Relaxed structures: Pd5ZnBi

In Pd5ZnBi, a fraction x of the Zn atoms was replaced by Cu. Every composition used one cell of 14 atoms with 2 of these sites, and the atoms and the lattice relaxed.

Pd5ZnBi (P4/mmm), relaxed in r2SCAN (VASP) (doubtful: the k-mesh, or the interpolation on it, may be too coarse):
{"group": "P4/mmm", "cell": {"a": 3.965, "c": 7.628}, "sites": [["Bi", "1b", 0, 0, 0.5], ["Pd", "1a", 0, 0, 0], ["Pd", "4i", 0, 0.5, 0.2463], ["Zn", "1c", 0.5, 0.5, 0]]}

Pd5ZnBi (P4/mmm), relaxed in PBEsol (VASP) (doubtful: the k-mesh, or the interpolation on it, may be too coarse):
{"group": "P4/mmm", "cell": {"a": 3.907, "c": 7.651}, "sites": [["Bi", "1b", 0, 0, 0.5], ["Pd", "1a", 0, 0, 0], ["Pd", "4i", 0, 0.5, 0.246], ["Zn", "1c", 0.5, 0.5, 0]]}

Pd10ZnCuBi2 (I4/mmm), relaxed in PBEsol (VASP):
{"group": "I4/mmm", "cell": {"a": 5.475, "c": 15.487}, "sites": [["Bi", "4d", 0, 0.5, 0.25], ["Cu", "2a", 0, 0, 0], ["Pd", "4c", 0, 0.5, 0], ["Pd", "16m", 0.2493, 0.2493, 0.1226], ["Zn", "2b", 0, 0, 0.5]]}

Pd5CuBi (P4/mmm), relaxed in r2SCAN (VASP):
{"group": "P4/mmm", "cell": {"a": 3.899, "c": 7.788}, "sites": [["Bi", "1b", 0, 0, 0.5], ["Cu", "1c", 0.5, 0.5, 0], ["Pd", "1a", 0, 0, 0], ["Pd", "4i", 0, 0.5, 0.245]]}

Pd5CuBi (P4/mmm), relaxed in PBEsol (VASP):
{"group": "P4/mmm", "cell": {"a": 3.848, "c": 7.787}, "sites": [["Bi", "1b", 0, 0, 0.5], ["Cu", "1c", 0.5, 0.5, 0], ["Pd", "1a", 0, 0, 0], ["Pd", "4i", 0, 0.5, 0.2441]]}
